Relaxed structures: Zr2ZnN

In Zr2ZnN, one Zr atom in 14 was replaced by Ti, Sn or Hf. All runs used one cell of 28 atoms, in which the atoms and the lattice relaxed.

Zr2ZnN (R-3m), relaxed in r2SCAN+rVV10:
{"group": "R-3m", "cell": {"a": 3.269, "c": 20.658}, "sites": [["N", "3b", 0, 0, 0.5], ["Zn", "3a", 0, 0, 0], ["Zr", "6c", 0, 0, 0.2273]]}

Zr2ZnN (R-3m), relaxed in HSE06:
{"group": "R-3m", "cell": {"a": 3.267, "c": 20.946}, "sites": [["N", "3b", 0, 0, 0.5], ["Zn", "3a", 0, 0, 0], ["Zr", "6c", 0, 0, 0.2256]]}

Zr2ZnN (R-3m), relaxed in HSE12s:
{"group": "R-3m", "cell": {"a": 3.263, "c": 21.035}, "sites": [["N", "3b", 0, 0, 0.5], ["Zn", "3a", 0, 0, 0], ["Zr", "6c", 0, 0, 0.2253]]}

Ti substituting for Zr in Zr2ZnN (R-3m), 1 in 14, relaxed in r2SCAN:
{"group": "R3", "cell": {"a": 8.628, "c": 20.585}, "sites": [["N", "3a", 0, 0, 0.4975], ["N", "9b", 0.0472, 0.2372, 0.1649], ["N", "9b", 0.148, 0.7118, 0.5005], ["Ti", "3a", 0, 0, 0.7852], ["Zn", "3a", 0, 0, 0.0007], ["Zn", "9b", 0.0343, 0.1985, 0.6699], ["Zn", "9b", 0.1427, 0.7032, 0.9985], ["Zr", "3a", 0, 0, 0.2232], ["Zr", "9b", 0.0453, 0.2402, 0.8975], ["Zr", "9b", 0.0484, 0.2411, 0.4382], ["Zr", "9b", 0.1403, 0.7174, 0.7701], ["Zr", "9b", 0.1407, 0.7129, 0.2249]]}

Ti substituting for Zr in Zr2ZnN (R-3m), 1 in 14, relaxed in PBEsol:
{"group": "R3", "cell": {"a": 8.559, "c": 20.459}, "sites": [["N", "3a", 0, 0, 0.5025], ["N", "9b", 0.0451, 0.8143, 0.1663], ["N", "9b", 0.1431, 0.4292, 0.5017], ["Ti", "3a", 0, 0, 0.215], ["Zn", "3a", 0, 0, 0.9993], ["Zn", "9b", 0.0388, 0.8086, 0.668], ["Zn", "9b", 0.1689, 0.4657, 0.9969], ["Zr", "3a", 0, 0, 0.7763], ["Zr", "9b", 0.0466, 0.8077, 0.442], ["Zr", "9b", 0.0505, 0.8074, 0.8958], ["Zr", "9b", 0.1386, 0.4267, 0.77], ["Zr", "9b", 0.1411, 0.4253, 0.2283]]}

Ti substituting for Zr in Zr2ZnN (R-3m), 1 in 14, relaxed in r2SCAN+rVV10:
{"group": "R3", "cell": {"a": 8.607, "c": 20.5}, "sites": [["N", "3a", 0, 0, 0.4975], ["N", "9b", 0.0472, 0.2372, 0.1648], ["N", "9b", 0.1479, 0.7117, 0.5005], ["Ti", "3a", 0, 0, 0.7851], ["Zn", "3a", 0, 0, 0.0007], ["Zn", "9b", 0.0342, 0.1981, 0.6699], ["Zn", "9b", 0.1427, 0.7031, 0.9985], ["Zr", "3a", 0, 0, 0.2234], ["Zr", "9b", 0.0452, 0.2403, 0.8978], ["Zr", "9b", 0.0484, 0.2412, 0.4379], ["Zr", "9b", 0.1403, 0.7175, 0.7698], ["Zr", "9b", 0.1407, 0.7129, 0.2251]]}

Ti substituting for Zr in Zr2ZnN (R-3m), 1 in 14, relaxed in HSE06:
{"group": "R3", "cell": {"a": 8.597, "c": 20.822}, "sites": [["N", "3a", 0, 0, 0.4979], ["N", "9b", 0.0472, 0.2375, 0.1654], ["N", "9b", 0.1485, 0.7117, 0.4999], ["Ti", "3a", 0, 0, 0.7847], ["Zn", "3a", 0, 0, 0.0007], ["Zn", "9b", 0.0382, 0.2071, 0.6693], ["Zn", "9b", 0.142, 0.7073, 0.9988], ["Zr", "3a", 0, 0, 0.2229], ["Zr", "9b", 0.0457, 0.2394, 0.895], ["Zr", "9b", 0.049, 0.2409, 0.4398], ["Zr", "9b", 0.1409, 0.7168, 0.7725], ["Zr", "9b", 0.1413, 0.7133, 0.2239]]}

Ti substituting for Zr in Zr2ZnN (R-3m), 1 in 14, relaxed in HSE12s:
{"group": "R3", "cell": {"a": 8.585, "c": 20.921}, "sites": [["N", "3a", 0, 0, 0.502], ["N", "9b", 0.045, 0.8156, 0.1669], ["N", "9b", 0.143, 0.4292, 0.5013], ["Ti", "3a", 0, 0, 0.2151], ["Zn", "3a", 0, 0, 0.9993], ["Zn", "9b", 0.0411, 0.8093, 0.6678], ["Zn", "9b", 0.1636, 0.458, 0.9975], ["Zr", "3a", 0, 0, 0.7773], ["Zr", "9b", 0.0465, 0.8079, 0.4431], ["Zr", "9b", 0.0501, 0.8076, 0.8937], ["Zr", "9b", 0.1397, 0.4272, 0.7721], ["Zr", "9b", 0.1414, 0.4258, 0.2264]]}

Sn substituting for Zr in Zr2ZnN (R-3m), 1 in 14, relaxed in r2SCAN:
{"group": "R3", "cell": {"a": 8.631, "c": 21.164}, "sites": [["N", "3a", 0, 0, 0.4946], ["N", "9b", 0.0518, 0.795, 0.1605], ["N", "9b", 0.1375, 0.4268, 0.4986], ["Sn", "3a", 0, 0, 0.2941], ["Zn", "3a", 0, 0, 0.9996], ["Zn", "9b", 0.0586, 0.8318, 0.665], ["Zn", "9b", 0.0864, 0.3449, 0.0007], ["Zr", "3a", 0, 0, 0.7745], ["Zr", "9b", 0.0384, 0.7998, 0.8901], ["Zr", "9b", 0.0561, 0.8184, 0.4311], ["Zr", "9b", 0.149, 0.4265, 0.2221], ["Zr", "9b", 0.1534, 0.4354, 0.7776]]}

Sn substituting for Zr in Zr2ZnN (R-3m), 1 in 14, relaxed in PBEsol:
{"group": "R3", "cell": {"a": 8.558, "c": 21.024}, "sites": [["N", "3a", 0, 0, 0.4951], ["N", "9b", 0.0519, 0.7965, 0.1608], ["N", "9b", 0.1379, 0.4268, 0.4986], ["Sn", "3a", 0, 0, 0.2901], ["Zn", "3a", 0, 0, 0.9995], ["Zn", "9b", 0.0576, 0.828, 0.6651], ["Zn", "9b", 0.0892, 0.347, 0.0009], ["Zr", "3a", 0, 0, 0.7745], ["Zr", "9b", 0.0403, 0.8004, 0.8895], ["Zr", "9b", 0.0571, 0.8193, 0.4322], ["Zr", "9b", 0.1481, 0.4259, 0.2222], ["Zr", "9b", 0.1528, 0.435, 0.7776]]}

Sn substituting for Zr in Zr2ZnN (R-3m), 1 in 14, relaxed in r2SCAN+rVV10:
{"group": "R3", "cell": {"a": 8.606, "c": 21.08}, "sites": [["N", "3a", 0, 0, 0.5053], ["N", "9b", 0.0441, 0.2398, 0.168], ["N", "9b", 0.1285, 0.7184, 0.5061], ["Sn", "3a", 0, 0, 0.7065], ["Zn", "3a", 0, 0, 0.0004], ["Zn", "9b", 0.012, 0.42, 0.3327], ["Zn", "9b", 0.1654, 0.7253, 0.0016], ["Zr", "3a", 0, 0, 0.2256], ["Zr", "9b", 0.0514, 0.2315, 0.8892], ["Zr", "9b", 0.0559, 0.2402, 0.4443], ["Zr", "9b", 0.133, 0.7052, 0.7762], ["Zr", "9b", 0.1516, 0.7226, 0.236]]}

Sn substituting for Zr in Zr2ZnN (R-3m), 1 in 14, relaxed in HSE06:
{"group": "R3", "cell": {"a": 8.631, "c": 21.227}, "sites": [["N", "3a", 0, 0, 0.4945], ["N", "9b", 0.0514, 0.7964, 0.1612], ["N", "9b", 0.1383, 0.4272, 0.4982], ["Sn", "3a", 0, 0, 0.2913], ["Zn", "3a", 0, 0, 0.9993], ["Zn", "9b", 0.0559, 0.8241, 0.6647], ["Zn", "9b", 0.0902, 0.3488, 0.0011], ["Zr", "3a", 0, 0, 0.7749], ["Zr", "9b", 0.0405, 0.8016, 0.8884], ["Zr", "9b", 0.0571, 0.8187, 0.434], ["Zr", "9b", 0.1482, 0.4263, 0.2208], ["Zr", "9b", 0.1537, 0.4358, 0.7781]]}

Sn substituting for Zr in Zr2ZnN (R-3m), 1 in 14, relaxed in HSE12s:
{"group": "R3", "cell": {"a": 8.614, "c": 21.339}, "sites": [["N", "3a", 0, 0, 0.4946], ["N", "9b", 0.0515, 0.7956, 0.1609], ["N", "9b", 0.1381, 0.427, 0.4983], ["Sn", "3a", 0, 0, 0.2897], ["Zn", "3a", 0, 0, 0.9994], ["Zn", "9b", 0.0553, 0.8236, 0.6647], ["Zn", "9b", 0.0905, 0.3499, 0.0015], ["Zr", "3a", 0, 0, 0.775], ["Zr", "9b", 0.0404, 0.8016, 0.8882], ["Zr", "9b", 0.0566, 0.8187, 0.4341], ["Zr", "9b", 0.1482, 0.4264, 0.2207], ["Zr", "9b", 0.1535, 0.436, 0.7785]]}

Hf substituting for Zr in Zr2ZnN (R-3m), 1 in 14, relaxed in r2SCAN:
{"group": "R3", "cell": {"a": 8.662, "c": 20.711}, "sites": [["Hf", "3a", 0, 0, 0.7776], ["N", "3a", 0, 0, 0.4985], ["N", "9b", 0.0475, 0.2374, 0.1661], ["N", "9b", 0.1453, 0.7133, 0.5005], ["Zn", "3a", 0, 0, 0.0006], ["Zn", "9b", 0.0421, 0.2182, 0.6674], ["Zn", "9b", 0.14, 0.7074, 0.9995], ["Zr", "3a", 0, 0, 0.2258], ["Zr", "9b", 0.0465, 0.2401, 0.8962], ["Zr", "9b", 0.0469, 0.2391, 0.4387], ["Zr", "9b", 0.1421, 0.7136, 0.2254], ["Zr", "9b", 0.1427, 0.716, 0.772]]}

Hf substituting for Zr in Zr2ZnN (R-3m), 1 in 14, relaxed in PBEsol:
{"group": "R3", "cell": {"a": 8.593, "c": 20.578}, "sites": [["Hf", "3a", 0, 0, 0.7767], ["N", "3a", 0, 0, 0.4988], ["N", "9b", 0.0475, 0.2376, 0.1662], ["N", "9b", 0.1449, 0.7134, 0.5004], ["Zn", "3a", 0, 0, 0.0005], ["Zn", "9b", 0.0437, 0.2229, 0.6673], ["Zn", "9b", 0.1407, 0.7094, 0.9996], ["Zr", "3a", 0, 0, 0.2259], ["Zr", "9b", 0.0468, 0.2397, 0.8953], ["Zr", "9b", 0.0473, 0.2391, 0.4392], ["Zr", "9b", 0.1424, 0.7138, 0.2255], ["Zr", "9b", 0.1427, 0.7156, 0.7726]]}

Hf substituting for Zr in Zr2ZnN (R-3m), 1 in 14, relaxed in r2SCAN+rVV10:
{"group": "R3", "cell": {"a": 8.639, "c": 20.629}, "sites": [["Hf", "3a", 0, 0, 0.7775], ["N", "3a", 0, 0, 0.4985], ["N", "9b", 0.0474, 0.2373, 0.166], ["N", "9b", 0.1452, 0.7133, 0.5006], ["Zn", "3a", 0, 0, 0.0006], ["Zn", "9b", 0.042, 0.2179, 0.6674], ["Zn", "9b", 0.1399, 0.7073, 0.9994], ["Zr", "3a", 0, 0, 0.226], ["Zr", "9b", 0.0465, 0.2401, 0.8965], ["Zr", "9b", 0.0469, 0.2392, 0.4385], ["Zr", "9b", 0.1421, 0.7136, 0.2256], ["Zr", "9b", 0.1427, 0.716, 0.7717]]}

Hf substituting for Zr in Zr2ZnN (R-3m), 1 in 14, relaxed in HSE06:
{"group": "R3", "cell": {"a": 8.636, "c": 20.928}, "sites": [["Hf", "3a", 0, 0, 0.7764], ["N", "3a", 0, 0, 0.4993], ["N", "9b", 0.0475, 0.2376, 0.1664], ["N", "9b", 0.145, 0.7135, 0.5001], ["Zn", "3a", 0, 0, 0.0004], ["Zn", "9b", 0.0453, 0.2291, 0.667], ["Zn", "9b", 0.1415, 0.7113, 0.9998], ["Zr", "3a", 0, 0, 0.225], ["Zr", "9b", 0.0472, 0.2393, 0.8935], ["Zr", "9b", 0.0474, 0.2387, 0.4407], ["Zr", "9b", 0.1425, 0.7139, 0.2247], ["Zr", "9b", 0.1428, 0.7152, 0.7741]]}

Hf substituting for Zr in Zr2ZnN (R-3m), 1 in 14, relaxed in HSE12s:
{"group": "R3", "cell": {"a": 8.625, "c": 21.022}, "sites": [["Hf", "3a", 0, 0, 0.2235], ["N", "3a", 0, 0, 0.5006], ["N", "9b", 0.0469, 0.8116, 0.1667], ["N", "9b", 0.1432, 0.429, 0.5002], ["Zn", "3a", 0, 0, 0.9997], ["Zn", "9b", 0.0452, 0.8083, 0.6669], ["Zn", "9b", 0.1486, 0.4362, 0.9997], ["Zr", "3a", 0, 0, 0.7752], ["Zr", "9b", 0.0473, 0.8092, 0.4421], ["Zr", "9b", 0.0485, 0.8095, 0.8922], ["Zr", "9b", 0.1414, 0.4275, 0.7736], ["Zr", "9b", 0.1421, 0.428, 0.2256]]}
